Relaxed structures: CaCl2

A uniaxial stress strained a sheet of CaCl2 in its plane, at right angles to a shortest lattice vector. Positive strain is tensile. The atoms and the rest of the lattice relaxed, so that the only stress is the imposed one.

A sheet of CaCl2, relaxed in PBEsol (Quantum ESPRESSO):
3
Lattice="0 4.0565 0 -3.5131 -2.0283 0 0 0 15.7746" pbc="T T F"
Cl -1.171 2.028 6.496
Ca 0 0 7.887
Cl -2.342 0 9.279

A sheet of CaCl2, -3% uniaxial strain in its plane, at right angles to a shortest lattice vector, relaxed in PBEsol (Quantum ESPRESSO):
3
Lattice="0 4.0861 0 -3.4077 -2.0431 0 0 0 15.7746" pbc="T T F"
Cl -1.112 2.043 6.472
Ca 0 0 7.887
Cl -2.296 0 9.303

A sheet of CaCl2, -1.5% uniaxial strain in its plane, at right angles to a shortest lattice vector, relaxed in PBEsol (Quantum ESPRESSO):
3
Lattice="0 4.0702 0 -3.4604 -2.0351 0 0 0 15.7746" pbc="T T F"
Cl -1.142 2.035 6.484
Ca 0 0 7.887
Cl -2.318 0 9.291

A sheet of CaCl2, +1.5% uniaxial strain in its plane, at right angles to a shortest lattice vector, relaxed in PBEsol (Quantum ESPRESSO):
3
Lattice="0 4.0439 0 -3.5658 -2.0219 0 0 0 15.7746" pbc="T T F"
Cl -1.198 2.022 6.508
Ca 0 0 7.887
Cl -2.367 0 9.267

A sheet of CaCl2, +3% uniaxial strain in its plane, at right angles to a shortest lattice vector, relaxed in PBEsol (Quantum ESPRESSO):
3
Lattice="0 4.0329 0 -3.6185 -2.0165 0 0 0 15.7746" pbc="T T F"
Cl -1.224 2.016 6.521
Ca 0 0 7.887
Cl -2.394 0 9.254

A sheet of CaCl2, +3% uniaxial strain in its plane, at right angles to a shortest lattice vector, other dimensions held, relaxed in PBEsol (Quantum ESPRESSO):
3
Lattice="0 4.0566 0 -3.6185 -2.0283 0 0 0 15.7746" pbc="T T F"
Cl -1.221 2.028 6.527
Ca 0 0 7.887
Cl -2.398 0 9.247
